RuVCN (P63mc)

RuVCN was modelled from RuMoCN (P63mc; itself made from MoN by substitution) by replacing Mo by V.

Method
The geometry is from r2SCAN (VASP, 520 eV cutoff) under symmetry constraints. Values from PBEsol (VASP) and the machine-learned potential SevenNet-l3i5 follow a separate relaxation.

Computing times, on virtual CPUs of a shared AMD EPYC server
Method | k-points | One run
r2SCAN (VASP) | 14×14×3 | 4.1 min on 1 CPU
PBEsol (VASP) | 14×14×3 | 1.8 min on 1 CPU
revTPSS (VASP) | 14×14×3 | 7.4 min on 1 CPU
SevenNet-l3i5 | n/a | under 1 s on 1 CPU
One run is the wall time to compute the 8-atom cell from scratch, at fixed geometry with those k-points, plus any analysis of its bands, orbitals and charges, which differs between methods.

A machine-learned potential finds that this structure, once disturbed, distorts and gains at least 118 meV per atom. The formation energy's elemental references include diamond-cubic C. The density of states is a broadened average over interpolated bands, and can be 20% or more from the value at the Fermi level itself.

Structure
The crystal is hexagonal (P63mc). Its primitive cell in POSCAR format:
RuVCN
1.0
2.8289 0 0
-1.4144 2.4499 0
0 0 11.0418
C N V Ru
2 2 2 2
Direct
0.6667 0.3333 0.6248
0.3333 0.6667 0.1248
0.3333 0.6667 0.3969
0.6667 0.3333 0.8969
0 0 0.4918
0 0 0.9918
0 0 0.2365
0 0 0.7365

Stability
At 0 K, SevenNet-l3i5 finds it unstable, with imaginary vibration at the zone centre (down to 103i cm⁻¹).

Properties
Property | Method and value
Formation energy (eV/atom) | r2SCAN gives −0.190, PBEsol gives −0.200, SevenNet-l3i5 gives −0.150
Volume per atom (Å³) | r2SCAN gives 9.57, PBEsol gives 9.27, SevenNet-l3i5 gives 9.69
Density of states at E_F (states/eV per atom) | r2SCAN gives 0.64, PBEsol gives 0.64

It has no band gap in r2SCAN, and the states at the Fermi level are mainly Ru d and V d.